Trigonal NaTmSe2 from first principles

NaTmSe2 was built from NaTmS2 (R-3m) by replacing S by Se.

How was it computed?
PBEsol: plane-wave DFT (VASP), gave the structure
PBEsol+SOC: plane-wave DFT (VASP), at the PBEsol geometry
MACE-MPA-0: machine-learned potential, relaxed for itself

Computing times, on virtual CPUs of a shared AMD EPYC server
Method | k-points | One run
PBEsol (VASP) | 11×11×11 | 2 min on 12 CPUs
PBEsol+SOC (VASP) | 11×11×11 | 17 min on 8 CPUs
rMS-RPBEl (VASP) | 11×11×11 | 41 min on 4 CPUs
r2SCAN (VASP) | 11×11×11 | 7.3 min on 16 CPUs
HSE06 (VASP) | 6×6×6 | 42 min on 16 CPUs
MACE-MPA-0 | n/a | under 1 s on 1 CPU
One run is the wall time to compute the 4-atom cell from scratch, at fixed geometry with those k-points, plus any analysis of its bands, orbitals and charges, which differs between methods.

PBEsol: Without U the 4f levels lie too near the Fermi level. PBEsol+SOC: Without U the 4f levels lie too near the Fermi level; the spins' axis needn't be the easy one; such a functional's orbital moments tend to be too small, by 30 to 50% in metallic Fe and Co and several times over in CoO; the orbital moments and any gap depend on which of an open shell's states the run finds, which needn't be the lowest. The spins were started parallel, and another order may lie lower. The k-mesh alone can make changes of about 3% in the density of states, so its trend here is hardly resolved.

Where are the atoms?
Trigonal, R-3m (No. 166, hexagonal axes), with a = 4.073 Å, c = 20.557 Å
Na 3a (0, 0, 0)
Se 6c (0, 0, 0.2427)
Tm 3b (0, 0, 1/2)

What does the calculation predict?
Method | Formation energy (eV/atom) | Spin moment per atom (μB) | Volume per atom (Å³) | Bulk modulus (GPa)
PBEsol | −1.526 | 0.47 | 24.62 | n/a
PBEsol+SOC | n/a | 0.41 | n/a | n/a
MACE-MPA-0 | −1.711 | n/a | 25.50 | 38

It has no band gap in PBEsol, and the states at the Fermi level are mainly Tm f.

What is known of its stability?
At 0 K, MACE-MPA-0 finds no imaginary vibration in a supercell of 16 atoms.